Relaxed structures: Rh2Pt

Films of Rh2Pt with (100) faces were cut to different thicknesses. Each has the bulk's composition, and bare surfaces. Indices refer to the conventional cell of the ordered crystal (I4/mmm). On the cubic axes of the simpler crystal in which Rh and Pt aren't told apart, (100) is of the type {110}. The in-plane lattice was held at the bulk's, and all atoms relaxed.

Rh2Pt (I4/mmm), relaxed in PBEsol:
{"group": "I4/mmm", "cell": {"a": 2.7, "c": 11.523}, "sites": [["Pt", "2a", 0, 0, 0], ["Rh", "4e", 0, 0, 0.3293]]}

The (100) surface of Rh2Pt (I4/mmm), 4.1 Å film, relaxed in r2SCAN:
9
Lattice="11.5917 0 0 0 2.7151 0 0 0 15.7004" pbc="T T F"
Pt 5.796 1.358 6.429
Rh 2.052 1.358 6.651
Rh 9.54 1.358 6.651
Pt 0 0 7.85
Rh 3.983 0 7.85
Rh 7.609 0 7.85
Rh 2.052 1.358 9.05
Rh 9.54 1.358 9.05
Pt 5.796 1.358 9.272

The (100) surface of Rh2Pt (I4/mmm), 4.1 Å film, relaxed in PBEsol:
9
Lattice="11.5234 0 0 0 2.7004 0 0 0 15.7004" pbc="T T F"
Pt 5.762 1.35 6.456
Rh 2.023 1.35 6.647
Rh 9.501 1.35 6.647
Pt 0 0 7.85
Rh 3.942 0 7.85
Rh 7.582 0 7.85
Rh 2.023 1.35 9.053
Rh 9.501 1.35 9.053
Pt 5.762 1.35 9.244

The (100) surface of Rh2Pt (I4/mmm), 5.4 Å film, relaxed in r2SCAN:
12
Lattice="11.5917 0 0 0 2.7151 0 0 0 17.0506" pbc="T T F"
Rh 2.143 1.358 6.582
Rh 9.449 1.358 6.582
Pt 5.796 1.358 6.735
Pt 0 0 7.3
Rh 3.926 0 7.931
Rh 7.666 0 7.931
Rh 1.87 1.358 9.12
Rh 9.722 1.358 9.12
Pt 5.796 1.358 9.751
Pt 0 0 10.315
Rh 3.653 0 10.469
Rh 7.939 0 10.469

The (100) surface of Rh2Pt (I4/mmm), 5.4 Å film, relaxed in PBEsol:
12
Lattice="11.5234 0 0 0 2.7004 0 0 0 17.0506" pbc="T T F"
Rh 2.097 1.35 6.591
Rh 9.426 1.35 6.591
Pt 5.762 1.35 6.702
Pt 0 0 7.453
Rh 3.882 0 7.907
Rh 7.641 0 7.907
Rh 1.88 1.35 9.143
Rh 9.644 1.35 9.143
Pt 5.762 1.35 9.598
Pt 0 0 10.348
Rh 3.665 0 10.46
Rh 7.859 0 10.46

The (100) surface of Rh2Pt (I4/mmm), 6.8 Å film, relaxed in r2SCAN:
15
Lattice="11.5917 0 0 0 2.7151 0 0 0 18.4007" pbc="T T F"
Rh 1.972 1.358 6.622
Pt 5.796 1.358 6.594
Rh 9.619 1.358 6.622
Pt 0 0 7.747
Rh 3.814 0 7.792
Rh 7.778 0 7.792
Rh 1.961 1.358 9.2
Pt 5.796 1.358 9.2
Rh 9.631 1.358 9.2
Rh 3.814 0 10.609
Rh 7.778 0 10.609
Pt 0 0 10.653
Rh 1.972 1.358 11.779
Pt 5.796 1.358 11.807
Rh 9.619 1.358 11.779

The (100) surface of Rh2Pt (I4/mmm), 6.8 Å film, relaxed in PBEsol:
15
Lattice="11.5234 0 0 0 2.7004 0 0 0 18.4007" pbc="T T F"
Rh 1.963 1.35 6.635
Pt 5.762 1.35 6.59
Rh 9.56 1.35 6.635
Pt 0 0 7.763
Rh 3.803 0 7.806
Rh 7.72 0 7.806
Rh 1.951 1.35 9.2
Pt 5.762 1.35 9.2
Rh 9.572 1.35 9.2
Pt 0 0 10.638
Rh 3.803 0 10.595
Rh 7.72 0 10.595
Rh 1.963 1.35 11.765
Pt 5.762 1.35 11.811
Rh 9.56 1.35 11.765

The (100) surface of Rh2Pt (I4/mmm), 8.1 Å film, relaxed in r2SCAN:
18
Lattice="11.5917 0 0 0 2.7151 0 0 0 19.7509" pbc="T T F"
Rh 2.032 1.358 6.623
Pt 5.796 1.358 6.573
Rh 9.559 1.358 6.623
Pt 0 0 7.659
Rh 3.878 0 7.851
Rh 7.714 0 7.851
Rh 1.987 1.358 9.162
Rh 9.605 1.358 9.162
Pt 5.796 1.358 9.298
Pt 0 0 10.453
Rh 3.809 0 10.588
Rh 7.783 0 10.588
Rh 1.918 1.358 11.899
Rh 9.674 1.358 11.899
Pt 5.796 1.358 12.092
Rh 3.763 0 13.128
Rh 7.828 0 13.128
Pt 0 0 13.178

The (100) surface of Rh2Pt (I4/mmm), 8.1 Å film, relaxed in PBEsol:
18
Lattice="11.5234 0 0 0 2.7004 0 0 0 19.7509" pbc="T T F"
Rh 2.017 1.35 6.633
Pt 5.762 1.35 6.591
Rh 9.507 1.35 6.633
Pt 0 0 7.681
Rh 3.852 0 7.863
Rh 7.671 0 7.863
Rh 1.971 1.35 9.175
Rh 9.553 1.35 9.175
Pt 5.762 1.35 9.295
Pt 0 0 10.456
Rh 3.791 0 10.576
Rh 7.733 0 10.576
Rh 1.91 1.35 11.888
Rh 9.614 1.35 11.888
Pt 5.762 1.35 12.07
Rh 3.745 0 13.118
Rh 7.778 0 13.118
Pt 0 0 13.159
